Relaxed structures: SrMgZnN2

In SrMgZnN2, every Zn atom was replaced by Be, Cd or Hg. Each began in the structure of SrMgZnN2, and the atoms and the lattice relaxed within its symmetry.

SrMgZnN2 (I4mm), relaxed in r2SCAN (our DFT code):
{"group": "I4mm", "cell": {"a": 3.626, "c": 12.301}, "sites": [["Mg", "2a", 0, 0, 0.3332], ["N", "2a", 0, 0, 0.5068], ["N", "2a", 0, 0, 0.802], ["Sr", "2a", 0, 0, 0.9984], ["Zn", "2a", 0, 0, 0.6552]]}

SrMgZnN2 (I4mm), relaxed in LDA (Quantum ESPRESSO):
{"group": "I4mm", "cell": {"a": 3.554, "c": 12.167}, "sites": [["Mg", "2a", 0, 0, 0.3324], ["N", "2a", 0, 0, 0.5072], ["N", "2a", 0, 0, 0.8028], ["Sr", "2a", 0, 0, 0.9978], ["Zn", "2a", 0, 0, 0.6555]]}

SrMgZnN2 (I4mm), relaxed in SCAN+rVV10 (VASP):
{"group": "I4mm", "cell": {"a": 3.614, "c": 12.267}, "sites": [["Mg", "2a", 0, 0, 0.3332], ["N", "2a", 0, 0, 0.5062], ["N", "2a", 0, 0, 0.8022], ["Sr", "2a", 0, 0, 0.999], ["Zn", "2a", 0, 0, 0.6549]]}

SrMgZnN2 (I4mm), relaxed in HSE12s (VASP):
{"group": "I4mm", "cell": {"a": 3.608, "c": 12.391}, "sites": [["Mg", "2a", 0, 0, 0.3351], ["N", "2a", 0, 0, 0.5074], ["N", "2a", 0, 0, 0.802], ["Sr", "2a", 0, 0, 0.9957], ["Zn", "2a", 0, 0, 0.6554]]}

SrMgZnN2 (I4mm), relaxed in vdW-DF-cx (SIESTA):
{"group": "I4mm", "cell": {"a": 3.576, "c": 12.459}, "sites": [["Mg", "2a", 0, 0, 0.3294], ["N", "2a", 0, 0, 0.5087], ["N", "2a", 0, 0, 0.8034], ["Sr", "2a", 0, 0, 0.9977], ["Zn", "2a", 0, 0, 0.6564]]}

SrMgBeN2 (I4mm), unstable to distortion according to a learned potential, relaxed in PBEsol (our DFT code):
{"group": "I4mm", "cell": {"a": 3.576, "c": 11.236}, "sites": [["Be", "2a", 0, 0, 0.6534], ["Mg", "2a", 0, 0, 0.3268], ["N", "2a", 0, 0, 0.5176], ["N", "2a", 0, 0, 0.7908], ["Sr", "2a", 0, 0, 0.007]]}

SrMgBeN2 (I4mm), unstable to distortion according to a learned potential, relaxed in LDA (Quantum ESPRESSO):
{"group": "I4mm", "cell": {"a": 3.538, "c": 11.14}, "sites": [["Be", "2a", 0, 0, 0.6534], ["Mg", "2a", 0, 0, 0.3268], ["N", "2a", 0, 0, 0.5176], ["N", "2a", 0, 0, 0.7909], ["Sr", "2a", 0, 0, 0.0068]]}

SrMgBeN2 (I4mm), unstable to distortion according to a learned potential, relaxed in SCAN+rVV10 (VASP):
{"group": "I4mm", "cell": {"a": 3.6, "c": 11.189}, "sites": [["Be", "2a", 0, 0, 0.6527], ["Mg", "2a", 0, 0, 0.3282], ["N", "2a", 0, 0, 0.5172], ["N", "2a", 0, 0, 0.7894], ["Sr", "2a", 0, 0, 0.0081]]}

SrMgBeN2 (I4mm), unstable to distortion according to a learned potential, relaxed in HSE06 (our DFT code):
{"group": "I4mm", "cell": {"a": 3.599, "c": 11.212}, "sites": [["Be", "2a", 0, 0, 0.653], ["Mg", "2a", 0, 0, 0.3284], ["N", "2a", 0, 0, 0.5175], ["N", "2a", 0, 0, 0.7895], ["Sr", "2a", 0, 0, 0.0073]]}

SrMgBeN2 (I4mm), unstable to distortion according to a learned potential, relaxed in HSE12s (VASP):
{"group": "I4mm", "cell": {"a": 3.592, "c": 11.18}, "sites": [["Be", "2a", 0, 0, 0.6529], ["Mg", "2a", 0, 0, 0.329], ["N", "2a", 0, 0, 0.5175], ["N", "2a", 0, 0, 0.7891], ["Sr", "2a", 0, 0, 0.0072]]}

SrMgCdN2 (I4mm), unstable to distortion according to a learned potential, relaxed in PBEsol (our DFT code):
{"group": "I4mm", "cell": {"a": 3.589, "c": 13.203}, "sites": [["Cd", "2a", 0, 0, 0.6565], ["Mg", "2a", 0, 0, 0.337], ["N", "2a", 0, 0, 0.5015], ["N", "2a", 0, 0, 0.8099], ["Sr", "2a", 0, 0, 0.9906]]}

SrMgCdN2 (I4mm), unstable to distortion according to a learned potential, relaxed in LDA (Quantum ESPRESSO):
{"group": "I4mm", "cell": {"a": 3.548, "c": 13.082}, "sites": [["Cd", "2a", 0, 0, 0.6564], ["Mg", "2a", 0, 0, 0.3372], ["N", "2a", 0, 0, 0.5013], ["N", "2a", 0, 0, 0.8101], ["Sr", "2a", 0, 0, 0.9906]]}

SrMgCdN2 (I4mm), unstable to distortion according to a learned potential, relaxed in SCAN+rVV10 (VASP):
{"group": "I4mm", "cell": {"a": 3.606, "c": 13.244}, "sites": [["Cd", "2a", 0, 0, 0.6561], ["Mg", "2a", 0, 0, 0.3381], ["N", "2a", 0, 0, 0.5], ["N", "2a", 0, 0, 0.8099], ["Sr", "2a", 0, 0, 0.9914]]}

SrMgCdN2 (I4mm), unstable to distortion according to a learned potential, relaxed in HSE06 (our DFT code):
{"group": "I4mm", "cell": {"a": 3.615, "c": 13.27}, "sites": [["Cd", "2a", 0, 0, 0.6564], ["Mg", "2a", 0, 0, 0.3391], ["N", "2a", 0, 0, 0.5016], ["N", "2a", 0, 0, 0.809], ["Sr", "2a", 0, 0, 0.9895]]}

SrMgCdN2 (I4mm), unstable to distortion according to a learned potential, relaxed in HSE12s (VASP):
{"group": "I4mm", "cell": {"a": 3.604, "c": 13.315}, "sites": [["Cd", "2a", 0, 0, 0.6565], ["Mg", "2a", 0, 0, 0.3396], ["N", "2a", 0, 0, 0.5014], ["N", "2a", 0, 0, 0.8092], ["Sr", "2a", 0, 0, 0.9889]]}

SrMgHgN2 (I4mm), unstable to distortion according to a learned potential, relaxed in PBEsol (our DFT code):
{"group": "I4mm", "cell": {"a": 3.603, "c": 13.127}, "sites": [["Hg", "2a", 0, 0, 0.6561], ["Mg", "2a", 0, 0, 0.3378], ["N", "2a", 0, 0, 0.4992], ["N", "2a", 0, 0, 0.8103], ["Sr", "2a", 0, 0, 0.9922]]}

SrMgHgN2 (I4mm), unstable to distortion according to a learned potential, relaxed in LDA (Quantum ESPRESSO):
{"group": "I4mm", "cell": {"a": 3.559, "c": 13.011}, "sites": [["Hg", "2a", 0, 0, 0.656], ["Mg", "2a", 0, 0, 0.3379], ["N", "2a", 0, 0, 0.4989], ["N", "2a", 0, 0, 0.8105], ["Sr", "2a", 0, 0, 0.9923]]}

SrMgHgN2 (I4mm), unstable to distortion according to a learned potential, relaxed in SCAN+rVV10 (VASP):
{"group": "I4mm", "cell": {"a": 3.617, "c": 13.134}, "sites": [["Hg", "2a", 0, 0, 0.6557], ["Mg", "2a", 0, 0, 0.3382], ["N", "2a", 0, 0, 0.4974], ["N", "2a", 0, 0, 0.8104], ["Sr", "2a", 0, 0, 0.994]]}

SrMgHgN2 (I4mm), unstable to distortion according to a learned potential, relaxed in HSE06 (our DFT code):
{"group": "I4mm", "cell": {"a": 3.627, "c": 13.182}, "sites": [["Hg", "2a", 0, 0, 0.6561], ["Mg", "2a", 0, 0, 0.3397], ["N", "2a", 0, 0, 0.4994], ["N", "2a", 0, 0, 0.8093], ["Sr", "2a", 0, 0, 0.9912]]}

SrMgHgN2 (I4mm), unstable to distortion according to a learned potential, relaxed in HSE12s (VASP):
{"group": "I4mm", "cell": {"a": 3.614, "c": 13.225}, "sites": [["Hg", "2a", 0, 0, 0.6561], ["Mg", "2a", 0, 0, 0.34], ["N", "2a", 0, 0, 0.4992], ["N", "2a", 0, 0, 0.8096], ["Sr", "2a", 0, 0, 0.9907]]}

SrMgHgN2 (I4mm), unstable to distortion according to a learned potential, relaxed in vdW-DF-cx (SIESTA):
{"group": "I4mm", "cell": {"a": 3.567, "c": 13.301}, "sites": [["Hg", "2a", 0, 0, 0.657], ["Mg", "2a", 0, 0, 0.3342], ["N", "2a", 0, 0, 0.4999], ["N", "2a", 0, 0, 0.8115], ["Sr", "2a", 0, 0, 0.993]]}

SrMgCdN2 (I4mm), held on the lattice of SrMgZnN2, relaxed in r2SCAN (our DFT code):
{"group": "I4mm", "cell": {"a": 3.625, "c": 12.304}, "sites": [["Cd", "2a", 0, 0, 0.6554], ["Mg", "2a", 0, 0, 0.3338], ["N", "2a", 0, 0, 0.4948], ["N", "2a", 0, 0, 0.8132], ["Sr", "2a", 0, 0, 0.9984]]}

SrMgCdN2 (I4mm), held on the lattice of SrMgZnN2, relaxed in PBEsol (our DFT code):
{"group": "I4mm", "cell": {"a": 3.596, "c": 12.283}, "sites": [["Cd", "2a", 0, 0, 0.6557], ["Mg", "2a", 0, 0, 0.3329], ["N", "2a", 0, 0, 0.4954], ["N", "2a", 0, 0, 0.8136], ["Sr", "2a", 0, 0, 0.998]]}

SrMgCdN2 (I4mm), held on the lattice of SrMgZnN2, relaxed in LDA (Quantum ESPRESSO):
{"group": "I4mm", "cell": {"a": 3.554, "c": 12.162}, "sites": [["Cd", "2a", 0, 0, 0.6556], ["Mg", "2a", 0, 0, 0.3327], ["N", "2a", 0, 0, 0.4948], ["N", "2a", 0, 0, 0.814], ["Sr", "2a", 0, 0, 0.9984]]}

SrMgCdN2 (I4mm), held on the lattice of SrMgZnN2, relaxed in SCAN+rVV10 (VASP):
{"group": "I4mm", "cell": {"a": 3.614, "c": 12.267}, "sites": [["Cd", "2a", 0, 0, 0.6554], ["Mg", "2a", 0, 0, 0.3331], ["N", "2a", 0, 0, 0.4939], ["N", "2a", 0, 0, 0.8138], ["Sr", "2a", 0, 0, 0.9994]]}

SrMgCdN2 (I4mm), held on the lattice of SrMgZnN2, relaxed in HSE06 (our DFT code):
{"group": "I4mm", "cell": {"a": 3.619, "c": 12.364}, "sites": [["Cd", "2a", 0, 0, 0.6556], ["Mg", "2a", 0, 0, 0.3352], ["N", "2a", 0, 0, 0.496], ["N", "2a", 0, 0, 0.8125], ["Sr", "2a", 0, 0, 0.9964]]}

SrMgCdN2 (I4mm), held on the lattice of SrMgZnN2, relaxed in HSE12s (VASP):
{"group": "I4mm", "cell": {"a": 3.609, "c": 12.393}, "sites": [["Cd", "2a", 0, 0, 0.6555], ["Mg", "2a", 0, 0, 0.3358], ["N", "2a", 0, 0, 0.4957], ["N", "2a", 0, 0, 0.8126], ["Sr", "2a", 0, 0, 0.996]]}
